Cubic Zr6PtPd from first principles

The starting structure is a calculated one from the Alexandria database (agm003763567).

Method
We optimised the atoms and lattice with plane-wave r2SCAN in our DFT code, keeping the symmetry. For comparison we relaxed it with PBEsol (our DFT code).

Computing times, on virtual CPUs of a shared AMD EPYC server
Method | k-points | One run
r2SCAN (our DFT code) | 7×7×7 | 42 s on 1 CPU
PBEsol (our DFT code) | 7×7×7 | 23 s on 1 CPU
TM (VASP) | 7×7×7 | not given
r2SCAN+SOC (our DFT code) | 7×7×7 | 76 s on 1 CPU
HISS (our DFT code) | 6×6×6 | 41 s on 6 CPUs
HSE06 (our DFT code) | 6×6×6 | 46 s on 6 CPUs
One run is the wall time to compute the 8-atom cell from scratch, at fixed geometry with those k-points, plus any analysis of its bands, orbitals and charges, which differs between methods.

The resistivity is only the part that phonons cause in a perfect, ordered crystal, by the Boltzmann equation with harmonic phonons and no thermal expansion. In tests, half of 74 compounds measured 1.1 to 2 times r2SCAN's value, or 1.2 to 2.1 times PBEsol's, in part from their defects. A quarter measured more, carbides often several times as much, and a few about a third less than was computed. Spin-orbit coupling is left out, and can matter with Pt: in tests with Ta, W, Re, Ir and Pt, leaving it out put the resistivity 4 to 36% low. With a mean free path under about 3 nm a real metal's resistivity begins to saturate. That is left out, and may be why PBEsol puts titanium's and vanadium's about 25% high. Vanadium's is 60% high in r2SCAN, which makes its coupling too strong.

Structure
The crystal is cubic (Pm-3). Its primitive cell in fractional coordinates:
a, b, c = 5.458, 5.458, 5.458 Å; α, β, γ = 90°, 90°, 90°
Zr 0.2529 0 0.5
Zr 0.7471 0 0.5
Zr 0.5 0.2529 0
Zr 0.5 0.7471 0
Zr 0 0.5 0.2529
Zr 0 0.5 0.7471
Pd 0 0 0
Pt 0.5 0.5 0.5

Stability
At 0 K, r2SCAN finds no imaginary vibration in a supercell of 64 atoms.

Properties
Formation energy (eV/atom): r2SCAN gives −0.457, PBEsol gives −0.461
Volume per atom (Å³): r2SCAN gives 20.32, PBEsol gives 19.65
Resistivity from phonons at 300 K (mean over directions), in μΩ cm: PBEsol gives 72
Bulk modulus (GPa): PBEsol gives 135

It has no band gap in r2SCAN, and the states at the Fermi level are mainly Zr d. It has none in HISS or HSE06 either.